Relaxed structures: LaMn2GeSi

In LaMn2GeSi, one Mn atom in 10 was replaced by Cr, Mo or Re. All runs used one cell of 25 atoms, in which the atoms and the lattice relaxed.

LaMn2GeSi (I4mm), spin-polarized, relaxed in HSE06:
{"group": "I4mm", "cell": {"a": 4.256, "c": 11.083}, "sites": [["Ge", "2a", 0, 0, 0.6131], ["La", "2a", 0, 0, 0.0013], ["Mn", "4b", 0, 0.5, 0.2538], ["Si", "2a", 0, 0, 0.3863]]}

Cr substituting for Mn in LaMn2GeSi (I4mm), 1 in 10, spin-polarized, relaxed in r2SCAN:
25
Lattice="-6.3453 -2.1151 -5.4738 2.1151 -6.3455 5.4738 -2.1151 6.3455 5.4738" pbc="T T T"
Mn -4.24 -2.109 -2.78
Mn -6.339 -0.001 -2.779
La -4.226 -4.23 -0.022
La -4.232 0.005 -0.006
Si -2.114 -6.348 1.277
Si -2.116 -2.112 1.277
Si -6.356 2.114 1.289
Si -2.105 2.117 1.289
Mn -2.115 -4.23 2.691
Mn -4.229 -2.12 2.692
Mn -0.007 -2.115 2.695
Mn -6.35 -0.01 2.695
Mn -2.106 -0.006 2.694
Cr -4.23 2.115 2.696
Ge -4.232 -4.231 4.205
Ge 0.002 -4.229 4.205
Ge -4.228 -0.011 4.195
Ge 0 0 4.21
Ge -4.233 4.242 4.195
La -2.114 -2.12 5.468
La -2.119 2.115 5.452
Si 0 0 6.754
Mn 0.005 -2.105 8.169
Mn -2.116 0.005 8.166
La 0 0 10.932

Cr substituting for Mn in LaMn2GeSi (I4mm), 1 in 10, spin-polarized, relaxed in PBEsol:
25
Lattice="-5.9888 -1.9966 -5.3371 1.9962 -5.9895 5.3371 -1.9962 5.9895 5.3371" pbc="T T T"
Mn -3.999 -1.992 -2.722
Mn -5.992 0.003 -2.721
La -3.992 -3.991 0.004
La -3.994 0.001 -0.004
La 0 0 0
Si -2 -5.99 1.38
Si -1.993 -1.996 1.38
Si -5.996 1.997 1.372
Si -1.989 1.996 1.372
Mn -1.996 -3.993 2.613
Mn -3.989 -1.99 2.611
Mn 0.003 -2 2.616
Mn -5.993 -0.006 2.612
Mn -1.989 -0.005 2.615
Cr -3.993 1.996 2.622
Ge -3.993 -3.989 3.975
Ge 0 -3.997 3.975
Ge -3.994 -0.006 3.988
Ge 0 0 3.979
Ge -3.991 3.999 3.988
La -1.995 -1.998 5.333
La -1.996 1.994 5.341
Si 0 0 6.717
Mn 0.004 -1.99 7.949
Mn -2 -0.006 7.948

Cr substituting for Mn in LaMn2GeSi (I4mm), 1 in 10, spin-polarized, relaxed in HSE06:
25
Lattice="-6.3995 -2.1333 -5.5248 2.1331 -6.3997 5.5248 -2.1331 6.3997 5.5248" pbc="T T T"
Mn -4.27 -2.122 -2.803
Mn -6.391 0.005 -2.806
La -4.265 -4.267 -0.022
La -4.268 0.005 -0.005
Si -2.131 -6.401 1.239
Si -2.135 -2.132 1.239
Si -6.4 2.134 1.276
Si -2.133 2.133 1.276
Mn -2.133 -4.266 2.719
Mn -4.26 -2.139 2.726
Mn -0.009 -2.139 2.719
Mn -6.408 -0.005 2.726
Mn -2.13 -0.012 2.722
Cr -4.266 2.133 2.721
Ge -4.267 -4.267 4.279
Ge 0.001 -4.266 4.279
Ge -4.265 -0.002 4.26
Ge 0 0 4.27
Ge -4.267 4.268 4.26
La -2.132 -2.138 5.52
La -2.134 2.134 5.503
Si 0 0 6.783
Mn 0.008 -2.128 8.251
Mn -2.14 0.005 8.25
La 0 0 11.036

Mo substituting for Mn in LaMn2GeSi (I4mm), 1 in 10, spin-polarized, relaxed in r2SCAN:
25
Lattice="-6.3091 -2.1045 -5.4799 2.1029 -6.3132 5.4799 -2.1029 6.3132 5.4799" pbc="T T T"
Mn -4.176 -2.125 -2.784
Mn -6.318 -0.015 -2.798
La -4.208 -4.212 0.002
La -4.203 0.002 -0.032
Si -2.099 -6.322 1.308
Si -2.107 -2.096 1.308
Si -6.272 2.108 1.296
Si -2.14 2.1 1.296
Mn -2.103 -4.209 2.7
Mn -4.224 -2.105 2.705
Mn 0.009 -2.09 2.682
Mn -6.285 0.026 2.688
Mn -2.133 0.021 2.696
Mo -4.206 2.104 2.689
Ge -4.219 -4.216 4.194
Ge 0.013 -4.202 4.194
Ge -4.208 0.022 4.203
Ge 0 0 4.202
Ge -4.204 4.187 4.203
La -2.106 -2.106 5.448
La -2.101 2.108 5.482
Si 0 0 6.76
Mn -0.024 -2.131 8.168
Mn -2.085 0 8.185
La 0 0 10.951

Mo substituting for Mn in LaMn2GeSi (I4mm), 1 in 10, spin-polarized, relaxed in PBEsol:
25
Lattice="-5.9879 -1.9947 -5.3972 1.9959 -5.9838 5.3972 -1.9959 5.9838 5.3972" pbc="T T T"
Mn -6.009 0.003 -2.751
Mn -3.972 -2.018 -2.745
La -3.99 -3.974 0.039
La -4.008 0.002 -0.039
La 0 0 0.005
Si -6.04 2 1.299
Si -1.943 1.989 1.299
Si -2.007 -5.997 1.419
Si -1.985 -1.981 1.419
Mn -1.996 -3.989 2.645
Mn -3.989 -1.964 2.64
Mn 0.021 -1.998 2.646
Mn -5.963 0.018 2.634
Mn -2.016 0.023 2.652
Mo -3.992 1.995 2.653
Ge -4.01 -3.976 3.995
Ge 0.018 -4.002 3.995
Ge 0 0 4.003
Ge -4 -0.051 4.121
Ge -3.984 4.04 4.121
La -1.98 -1.996 5.358
La -1.998 1.979 5.437
Si 0 0 6.81
Mn -0.025 -2.013 8.031
Mn -1.999 -0.031 8.037

Mo substituting for Mn in LaMn2GeSi (I4mm), 1 in 10, spin-polarized, relaxed in HSE06:
25
Lattice="-6.3674 -2.1245 -5.5482 2.1229 -6.3748 5.5482 -2.1229 6.3748 5.5482" pbc="T T T"
Mn -4.212 -2.154 -2.815
Mn -6.386 -0.006 -2.833
La -4.24 -4.247 -0.019
La -4.244 0.01 -0.011
Si -2.126 -6.388 1.251
Si -2.119 -2.111 1.251
Si -6.281 2.127 1.287
Si -2.21 2.124 1.287
Mn -2.122 -4.25 2.737
Mn 0.019 -2.119 2.715
Mn -6.339 0.029 2.733
Mn -2.156 0.029 2.733
Mo -4.245 2.125 2.723
Mn -4.256 -2.123 2.751
Ge -4.263 -4.25 4.312
Ge 0.018 -4.25 4.312
Ge 0 0 4.281
Ge -4.248 0.065 4.268
Ge -4.242 4.186 4.268
La -2.123 -2.134 5.537
La -2.127 2.122 5.529
Si 0 0 6.805
Mn -0.029 -2.153 8.281
Mn -2.111 -0.002 8.299
La 0 0 11.086

Re substituting for Mn in LaMn2GeSi (I4mm), 1 in 10, spin-polarized, relaxed in r2SCAN:
25
Lattice="-6.3031 -2.1044 -5.4542 2.1002 -6.3107 5.4542 -2.1002 6.3107 5.4542" pbc="T T T"
Mn -4.162 -2.136 -2.774
Mn -6.306 -0.012 -2.788
La -4.203 -4.21 -0.011
La -4.199 0.001 -0.018
Si -2.096 -6.323 1.297
Si -2.107 -2.092 1.297
Si -6.234 2.104 1.319
Si -2.169 2.102 1.319
Mn -2.101 -4.208 2.688
Mn -4.22 -2.119 2.694
Mn 0.003 -2.092 2.666
Mn -6.265 0.033 2.68
Mn -2.141 0.031 2.68
Re -4.202 2.103 2.671
Ge -4.217 -4.216 4.184
Ge 0.014 -4.199 4.184
Ge -4.202 0.042 4.155
Ge 0 0 4.168
Ge -4.201 4.164 4.155
La -2.104 -2.105 5.437
La -2.1 2.106 5.443
Si 0 0 6.737
Mn -0.038 -2.137 8.134
Mn -2.083 0.015 8.148
La 0 0 10.901

Re substituting for Mn in LaMn2GeSi (I4mm), 1 in 10, spin-polarized, relaxed in PBEsol:
25
Lattice="-5.9826 -1.9968 -5.3736 1.9942 -5.9903 5.3736 -1.9942 5.9903 5.3736" pbc="T T T"
Mn -3.981 -1.999 -2.742
Mn -5.981 0.004 -2.736
La -3.987 -3.986 0.018
La -3.998 0 -0.019
La 0 0 0.007
Si -6.018 1.999 1.341
Si -1.959 1.994 1.341
Si -1.998 -5.991 1.394
Si -1.99 -1.996 1.394
Mn -1.994 -3.994 2.631
Mn -3.987 -1.996 2.625
Mn -0.001 -2.001 2.638
Mn -5.977 0.003 2.629
Mn -2.002 0.002 2.632
Re -3.988 1.997 2.637
Ge -3.993 -3.988 4
Ge 0.004 -3.999 4
Ge 0 0 3.997
Ge -3.993 -0.041 4.058
Ge -3.984 4.034 4.058
La -1.985 -1.996 5.355
La -1.995 1.989 5.391
Si 0 0 6.764
Mn -0.005 -1.999 8.002
Mn -1.995 -0.001 7.999

Re substituting for Mn in LaMn2GeSi (I4mm), 1 in 10, spin-polarized, relaxed in HSE06:
25
Lattice="-6.3396 -2.1192 -5.537 2.1134 -6.358 5.537 -2.1134 6.358 5.537" pbc="T T T"
Mn -4.18 -2.149 -2.818
Mn -6.353 0 -2.831
La -4.223 -4.238 -0.015
La -4.227 -0.001 -0.015
Si -2.114 -6.364 1.243
Si -2.112 -2.114 1.243
Si -6.229 2.121 1.309
Si -2.224 2.118 1.309
Mn -2.113 -4.239 2.728
Mn -4.23 -2.129 2.748
Mn 0.013 -2.119 2.706
Mn -6.3 0.036 2.728
Mn -2.16 0.029 2.719
Re -4.226 2.119 2.708
Ge -4.226 0.085 4.245
Ge -4.227 4.153 4.245
Ge -4.245 -4.243 4.313
Ge 0.019 -4.234 4.313
Ge 0 0 4.262
La -2.113 -2.118 5.522
La -2.117 2.119 5.522
Si 0 0 6.797
Mn -0.04 -2.155 8.265
Mn -2.109 0.009 8.285
La 0 0 11.069
